Crystal record: YRuGa (P-6m2)

The starting structure is a calculated one from the Alexandria database (agm001261668).

Method
Structure relaxed by r2SCAN in our DFT code. Relaxed separately: PBEsol (our DFT code).

Computing times, on virtual CPUs of a shared AMD EPYC server
Method | k-points | One run
r2SCAN (our DFT code) | 10×10×11 | 36 s on 1 CPU
r2SCAN (VASP) | 10×10×11 | not given
PBEsol (our DFT code) | 10×10×11 | 15 s on 1 CPU
r2SCAN+SOC (our DFT code) | 10×10×11 | 54 s on 1 CPU
HSE06 (our DFT code) | 8×8×9 | 54 s on 2 CPUs
HSE12s+SOC (our DFT code) | 8×8×9 | 1.9 min on 8 CPUs
RPA@r2SCAN (VASP) | n/a | not given
PBEsol+DMFT (w2dynamics) | 18×16×16 | not given
One run is the wall time to compute the 3-atom cell from scratch, at fixed geometry with those k-points, plus any analysis of its bands, orbitals and charges, which differs between methods. The RPA's time for a cell covers about twenty starts of its program, on the primitive cell and several k-meshes, which count as one run. DMFT's k-points and times are for primitive cells, which can have fewer atoms, and one run covers its bands and all the iterations of its loop.

The plasma energy is the unscreened one, from the bands' slopes on the Fermi surface, which was sampled on a fine grid of its own, and not on the k-mesh. It is not the plasmon's energy, which is shifted by transitions between bands. Among metals that have been measured, Drude fits to optical data mostly come within 10% of such values for simple and noble metals. They are up to about 40% lower for transition metals and their compounds, and lower still for strongly correlated ones. The mean over directions is a root mean square, and can be far from the value in any one direction: here the values in the basal plane and along c differ by a factor of up to 1.6. The product ρλ of resistivity and mean free path follows from the Fermi surface alone, which was sampled on a fine grid of its own, and not on the k-mesh. It assumes one mean free path λ for all electrons, and gives neither ρ nor λ by itself. The smaller it is, the less resistivity a thin film's or wire's surfaces add. As a guide to real films it is rough: among metals that have been measured, fits to resistivity against thickness match it for some, and are larger for most, at times tenfold. The mean over directions is a harmonic one, and can be far from the value in any one direction: here the values in the basal plane and along c differ by a factor of up to 2.7.

Structure
The crystal is hexagonal (P-6m2). Its primitive cell in JSON:
{"lattice_angstrom": [[4.3299, 0.0, 0.0], [-2.165, 3.7498, 0.0], [0.0, 0.0, 3.6016]], "species": ["Ga", "Y", "Ru"], "fractional": [[0.6667, 0.3333, 0.5], [0.0, 0.0, 0.0], [0.3333, 0.6667, 0.5]]}

Stability
At 0 K, BEEF-vdW in the program VASP finds no imaginary vibration at the zone centre. The RPA's numerical error is about 5 meV per atom in a crystal with a clear gap and 15 in one without, or at times three times that, so it doesn't resolve smaller differences. In RPA@r2SCAN (VASP), at the r2SCAN geometry, this crystal's formation energy from the elements is −0.496 eV/atom.

Properties
Property | r2SCAN | PBEsol
Formation energy (eV/atom) | −0.519 | −0.446
Volume per atom (Å³) | 19.49 | 18.91
Drude plasma energy (mean over directions), in eV | 5.18 | 5.13
Resistivity times mean free path, ρλ (mean over directions), in 10⁻¹⁶ Ω m² | 11.1 | 10.3

It has no band gap in r2SCAN. It has none in HSE06 or HSE12s+SOC either. Local-orbital vdW-DF2 in the program SIESTA disagrees on the volume per atom, giving 21.28 Å³. Dynamical mean-field theory (PBEsol+DMFT in w2dynamics; U = 4.7 eV and J = 0.62 eV on Ru d) describes the paramagnet at 600 K. Such results depend on U and J. The paramagnet is a Fermi liquid. It has a mass enhancement of 1.1 and no large unscreened d moment.